Relaxed structures: HfTi3Si4

One point defect at a time was put into HfTi3Si4: Si vacancy (site 1 of 4); Ti vacancy (site 3 of 3); Si interstitial. The perfect cell has 32 atoms. Its lattice was held, and the atoms relaxed.

HfTi3Si4 (Pm), relaxed in PBEsol (VASP):
{"group": "Pm", "cell": {"a": 5.035, "b": 3.655, "c": 6.562, "beta": 90.55}, "sites": [["Hf", "1a", 0.8698, 0, 0.8237], ["Si", "1a", 0.1501, 0, 0.4521], ["Si", "1a", 0.3565, 0, 0.9604], ["Si", "1b", 0.6398, 0.5, 0.0549], ["Si", "1b", 0.8549, 0.5, 0.5323], ["Ti", "1a", 0.6278, 0, 0.3245], ["Ti", "1b", 0.1281, 0.5, 0.1761], ["Ti", "1b", 0.3731, 0.5, 0.676]]}

A neutral Si vacancy (site 1 of 4) in HfTi3Si4 (Pm), 32-atom cell, relaxed in PBEsol (VASP):
31
Lattice="-5.0038 0 -6.538 5.0669 0 -6.586 5.0353 -7.3104 -0.024" pbc="T T T"
Ti 0.723 -1.831 -11.958
Ti 3.201 -3.648 -11.013
Si 5.846 -7.298 -10.188
Si 0.742 -3.724 -10.13
Si 4.345 -5.483 -9.676
Si -0.655 -1.836 -9.64
Ti 1.943 -5.483 -8.681
Ti 6.906 -5.483 -8.679
Ti 1.932 -1.82 -8.71
Hf 4.414 -7.302 -7.756
Hf 4.414 -3.664 -7.756
Hf -0.629 -3.686 -7.748
Si 1.83 -3.648 -6.827
Si 6.858 -3.647 -6.847
Si -3.205 -0.007 -6.803
Si 1.823 -0.008 -6.823
Si 8.277 -5.483 -6.259
Si 3.262 -5.483 -6.181
Si -1.762 -1.83 -6.197
Si 3.274 -1.826 -6.221
Ti 0.673 -5.483 -5.423
Ti 5.702 -5.483 -5.435
Ti 0.691 -1.824 -5.396
Ti 3.169 -0.007 -4.451
Ti 3.201 -7.307 -4.437
Ti 3.201 -3.659 -4.437
Si 5.746 -7.242 -3.592
Si 0.779 -3.668 -3.602
Si -0.686 -1.819 -3.078
Ti 1.9 -1.835 -2.148
Hf 4.375 -7.28 -1.21

A neutral Ti vacancy (site 3 of 3) in HfTi3Si4 (Pm), 32-atom cell, relaxed in PBEsol (VASP):
31
Lattice="-5.0038 0 -6.538 5.0669 0 -6.586 5.0353 -7.3104 -0.024" pbc="T T T"
Ti 0.697 -1.853 -11.974
Ti 3.18 -3.623 -11.005
Si 5.819 -7.257 -10.291
Si 0.804 -3.659 -10.141
Si 4.332 -5.483 -9.711
Si -0.643 -1.806 -9.619
Ti 1.933 -5.483 -8.692
Ti 6.959 -5.483 -8.72
Ti 1.943 -1.814 -8.693
Hf 4.406 -7.274 -7.744
Hf -0.623 -3.667 -7.729
Hf 4.406 -3.691 -7.744
Si 6.865 -7.288 -6.858
Si 6.865 -3.677 -6.858
Si 1.793 -7.263 -6.736
Si 1.793 -3.703 -6.736
Si 3.238 -1.837 -6.251
Si 3.251 -5.483 -6.156
Si 8.342 -5.483 -6.198
Si -1.797 -1.818 -6.227
Ti 5.719 -5.483 -5.436
Ti 0.665 -1.802 -5.412
Ti 3.209 -3.616 -4.435
Ti -1.826 -0.039 -4.411
Ti 3.149 -0.032 -4.443
Si 0.752 -3.709 -3.705
Si 5.808 -7.307 -3.603
Si 4.315 -5.483 -3.102
Si -0.674 -1.849 -3.057
Ti 1.912 -1.841 -2.131
Hf 4.381 -7.299 -1.191

A neutral Si interstitial in HfTi3Si4 (Pm), 32-atom cell, relaxed in PBEsol (VASP):
33
Lattice="-5.0038 0 -6.538 5.0669 0 -6.586 5.0353 -7.3104 -0.024" pbc="T T T"
Ti 0.743 -1.828 -11.924
Ti 3.351 -7.085 -11.034
Ti 3.306 -3.672 -10.967
Si 5.922 -7.288 -10.151
Si 0.887 -3.678 -10.127
Si 4.449 -5.46 -9.566
Si -0.585 -1.828 -9.618
Ti 1.998 -5.495 -8.668
Ti 7.033 -5.471 -8.692
Ti 1.997 -1.828 -8.677
Hf -0.571 -3.625 -7.692
Hf 4.5 -3.639 -7.7
Hf -0.571 -0.03 -7.692
Si 6.932 -7.276 -6.883
Si 1.897 -3.69 -6.859
Si 1.868 -7.266 -6.725
Si 6.903 -3.699 -6.749
Si 3.329 -5.522 -6.255
Si 8.364 -5.444 -6.279
Si 3.308 -1.828 -6.216
Si -1.815 -1.828 -6.123
Ti 0.576 -1.828 -5.632
Ti 5.759 -5.518 -5.397
Ti 0.724 -5.447 -5.373
Ti 3.319 -3.881 -4.472
Ti 3.275 -7.294 -4.405
Si 2.263 -1.828 -4.072
Si 0.825 -3.645 -3.564
Si 0.825 -0.01 -3.564
Si 4.418 -5.505 -3.004
Si -0.67 -1.828 -3.035
Ti 1.936 -1.828 -1.793
Hf -0.567 -0.017 -1.114
